Trigonal HfZr2O6 from first principles

HfZr2O6 was modelled from HfPt2O6 (P-31m) by replacing Pt by Zr.

How was it computed?
r2SCAN: meta-GGA DFT (our DFT code), gave the structure
HSE06: hybrid DFT (VASP), at the r2SCAN geometry
PBEsol: plane-wave DFT (our DFT code), relaxed for itself

Computing times, on virtual CPUs of a shared AMD EPYC server
Method | k-points | One run
r2SCAN (our DFT code) | 6×6×6 | 30 s on 1 CPU
PBEsol (our DFT code) | 6×6×6 | 16 s on 1 CPU
mBJ (VASP) | 6×6×6 | not given
TASK (VASP) | 6×6×6 | not given
r2SCANh (VASP) | 3×3×3 | not given
HSE06 (VASP) | 3×3×3 | not given
HSE06+BSE (VASP) | 6×6×6 | not given
One run is the wall time to compute the 9-atom cell from scratch, at fixed geometry with those k-points, plus any analysis of its bands, orbitals and charges, which differs between methods. The time of a method with +BSE in its name includes its semilocal bands and screening, but not the run whose gap it borrows.

A static permittivity above about 25 can be sensitive to the pseudopotential for Hf. Programs then differ by 10 to 40%, and two that agree can share an error.

Where are the atoms?
The crystal is trigonal (P-31m). Its primitive cell in POSCAR format:
HfZr2O6
1.0
5.3677 0 0
-2.6838 4.6485 0
0 0 4.5151
O Hf Zr
6 1 2
Direct
0.3296 0 0.241
0.6704 0 0.759
0 0.3296 0.241
0 0.6704 0.759
0.6704 0.6704 0.241
0.3296 0.3296 0.759
0 0 0.5
0.3333 0.6667 0
0.6667 0.3333 0

Hf has 6 O at 2.12 Å; Zr has 6 O at 2.10 Å.

What is known of its stability?
At 0 K, r2SCAN finds no imaginary vibration at the zone centre, though the machine-learned potential MACE-MPA-0+D3(BJ) finds it unstable, with imaginary vibration at the zone centre (down to 38i cm⁻¹).

What does the calculation predict?
Band gap (eV): r2SCAN gives 3.89, HSE06 gives 4.95, PBEsol gives 3.35
Formation energy (eV/atom): r2SCAN gives −3.601, PBEsol gives −3.370
Volume per atom (Å³): r2SCAN gives 12.52, PBEsol gives 12.39
Mean static permittivity: r2SCAN gives 34.9, PBEsol gives 36.6
Bulk modulus (GPa): PBEsol gives 205
Harmonic-mean electron mass (m_e): PBEsol gives 1.053

In r2SCAN the gap is indirect; the valence edge is mainly O p; the conduction edge is mainly Zr d. Excitons were added by the Bethe-Salpeter equation (HSE06+BSE, in VASP), on r2SCAN bands moved rigidly to the gap of HSE06. In tests, such excitons' binding energies lay 10 to 90% above those of published calculations. The ions are held still. In a polar crystal their screening weakens the real binding, at times severalfold if it is well under 1 eV. The equation's k-mesh and limited bands can put its refractive index 5% off, or 10% near the absorption edge. HSE06's gap is often 1 to 3 eV too narrow in a wide-gap crystal, and about 1 eV in a thin film, which puts the excitons too low by as much, and an index up to 15% too high. In HSE06+BSE, the lowest direct exciton's binding energy is 0.60 eV, the lowest bright exciton's energy is 4.65 eV and the mean refractive index at 589 nm is 2.20. The binding energy counts from the smallest direct gap, and that exciton is bright.